Relaxed structures: WVC2

The amount of Cr in WVC2 was varied, by putting it in place of one V atom in cells of 32 and 16 atoms. In each cell the atoms and the lattice relaxed.

Cr substituting for V in WVC2 (Pmm2), 12.5% Cr, relaxed in PBEsol (VASP):
{"group": "Fmm2", "cell": {"a": 11.035, "b": 11.385, "c": 9.829}, "sites": [["C", "8d", 0.124, 0, 0.3389], ["C", "8d", 0.1252, 0, 0.8367], ["C", "16e", 0.1232, 0.1237, 0.5788], ["C", "16e", 0.1245, 0.1251, 0.0804], ["C", "16e", 0.1254, 0.2497, 0.8368], ["Cr", "4a", 0, 0, 0.5007], ["V", "4a", 0, 0, 0.0016], ["V", "8b", 0.25, 0.25, 0.0006], ["V", "8c", 0, 0.2485, 0.501], ["V", "8d", 0.2499, 0, 0.0009], ["W", "8c", 0, 0.1247, 0.25], ["W", "8c", 0, 0.1248, 0.7476], ["W", "16e", 0.25, 0.1249, 0.7489]]}

Cr substituting for V in WVC2 (Pmm2), 25% Cr, relaxed in PBEsol (VASP):
{"group": "Fmm2", "cell": {"a": 5.681, "b": 11.031, "c": 9.794}, "sites": [["C", "8c", 0, 0.1241, 0.7866], ["C", "8c", 0, 0.1259, 0.2878], ["C", "16e", 0.2483, 0.1227, 0.5459], ["Cr", "4a", 0, 0, 0.6241], ["V", "4a", 0, 0, 0.124], ["V", "8c", 0, 0.25, 0.1244], ["W", "8b", 0.25, 0.25, 0.3761], ["W", "8d", 0.2498, 0, 0.8759]]}
